Computed properties of MgCdZn2Ge2O8 (Imm2)

This crystal was built from CdZnGeO4 (Imma; itself made from CdGa2O4 by substitution) by replacing 50% of the Cd by Mg in an ordered pattern.

Method
PBEsol: plane-wave DFT (GPAW), gave the structure
HSE06: hybrid DFT (VASP), at the PBEsol geometry
MACE-MPA-0: machine-learned potential, relaxed for itself

Computing times, on virtual CPUs of a shared server
Method | k-points | One run
PBEsol (GPAW) | 6×6×6 | 5.9 min on 8 CPUs
r2SCAN (VASP) | 6×6×6 | not given
HSE06 (VASP) | 3×3×3 | not given
MACE-MPA-0 | n/a | under 1 s on 1 CPU
One run is the wall time to compute the 14-atom cell from scratch, at fixed geometry with those k-points, plus any analysis of its bands, orbitals and charges, which differs between methods.

Properties
Band gap (eV): PBEsol gives 1.22, HSE06 gives 3.07
Formation energy (eV/atom): PBEsol gives −1.718, MACE-MPA-0 gives −1.787
Volume per atom (Å³): PBEsol gives 11.11, MACE-MPA-0 gives 11.57
Bulk modulus (GPa): MACE-MPA-0 gives 142
Harmonic-mean electron mass (m_e): PBEsol gives 0.244

In PBEsol the gap is indirect; the valence edge is mainly O p.

Stability
At 0 K, MACE-MPA-0 finds no imaginary vibration at the zone centre. Its PBEsol energy of mixing from CdZnGeO4 and MgZnGeO4 in the Imma structure is +10 meV/atom.

Structure
data_MgCdZn2Ge2O8
_symmetry_space_group_name_H-M 'Imm2'
_symmetry_Int_Tables_number 44
_cell_length_a 5.934
_cell_length_b 5.997
_cell_length_c 8.737
_cell_angle_alpha 90
_cell_angle_beta 90
_cell_angle_gamma 90
loop_
_atom_site_label
_atom_site_fract_x
_atom_site_fract_y
_atom_site_fract_z
O1 0 0.2802 0.7487
O2 0 0.2121 0.2458
O3 0.2256 0 0.0382
O4 0.2612 0 0.4669
Zn1 0 0.2522 0.0006
Ge1 0.2506 0 0.2511
Mg1 0 0 0.6094
Cd1 0 0.5 0.3879

Mg has 4 O at 1.99 to 2.07 Å; Zn has 6 O at 2.05 to 2.21 Å; Cd has 4 O at 2.09 to 2.13 Å.